Trigonal Sr3CuVO6 from first principles

The starting structure is that of Sr3NiRhO6 (R-3c), with Rh replaced by V, and Ni replaced by Cu.

VASP relaxed the atoms and the lattice in PBE+U, with PBE PAW potentials (O, V_pv, Cu, Sr_sv), a 520 eV cutoff, Gaussian smearing of 0.05 eV, U = 3.25 eV on V d and 4×4×4 k-points along the computed cell's own vectors. r2SCAN was run once at that geometry, with no U, from the same starting spins. The spins are collinear and spin–orbit coupling is left out, so no moment has an orbital part. An atom's moment is the part within a sphere round it, so the atoms' moments needn't add up to the cell's.

Computing times, on virtual CPUs of a shared Intel Xeon server
Method | k-points | Work | Runs | Total CPU time
PBE+U (VASP) | 4×4×4 | 1 cell of 22 atoms, relaxed | 3 | 67 min
r2SCAN (VASP) | 4×4×4 | 1 cell of 22 atoms, fixed geometry | 1 | 74 min
A total includes any relaxation, mostly from another method's geometry, and further runs for band edges, spin states, other properties or references, whose cells and meshes can differ.

A machine-learned potential finds that the relaxed structure, once disturbed, distorts and gains about 17 meV per atom or more. The PBE+U formation energy is against the pure elements, each relaxed by the same method but with no U on V. It includes the fitted corrections of Wang et al. (2021) that the Materials Project uses: −0.687 eV for each O and −1.700 eV for each V. In a test on known compounds, such values lay typically 0.05 eV per atom from measured enthalpies, and over 0.18 in one case of ten. It doesn't show whether the crystal is stable against other compounds.

The crystal is trigonal (R-3c). Its 22-atom cell in extended XYZ format, in Å:
22
Lattice="4.8301 2.7887 3.7412 -4.8301 2.7887 3.7412 0 -5.5774 3.7412" pbc="T T T"
O 1.559 0.17 6.744
O -0.927 1.265 6.744
O -0.632 -1.435 6.744
O -3.271 -2.959 6.351
O 4.198 -1.354 6.351
O -0.927 4.312 6.351
O -1.559 -0.17 4.48
O 0.927 -1.265 4.48
O 0.632 1.435 4.48
O 3.271 2.959 4.873
O -4.198 1.354 4.873
O 0.927 -4.312 4.873
V 0 0 5.612
V 0 0 0
Cu 0 0 8.418
Cu 0 0 2.806
Sr -1.388 -2.789 4.677
Sr 3.109 0.192 4.677
Sr -1.721 2.596 4.677
Sr 1.388 2.789 6.547
Sr -3.109 -0.192 6.547
Sr 1.721 -2.596 6.547

Spin moments in μB, in the same order of atoms:
PBE+U: 0.00 0.00 0.00 0.00 0.00 0.00 0.00 0.00 0.00 0.00 0.00 0.00 0.00 0.00 0.00 0.00 0.00 0.00 0.00 0.00 0.00 0.00
r2SCAN: 0.00 0.00 0.00 0.00 0.00 0.00 0.00 0.00 0.00 0.00 0.00 0.00 0.00 0.00 0.00 0.00 0.00 0.00 0.00 0.00 0.00 0.00

Property | Method and value
Net spin moment of the 22-atom cell | PBE+U gives 0.00 μB, r2SCAN gives 0.00 μB
Formation energy | PBE+U gives −2.612 eV/atom
Volume | PBE+U gives 13.74 Å³ per atom

In PBE+U the state given has no atom with a moment of 0.1 μB or more, and a gap at the computed k-points. Its spins started with sizes of 3 μB on V and 1 μB on Cu. The crystal was first relaxed from a start with parallel spins, and one other pattern of signs was then tried at that geometry. That ended with much the same moments as the first. An order that wasn't tried may lie lower. The relaxation kept the symmetry of the atoms and their starting spins. Any distortions of under 0.02 Å were then averaged out.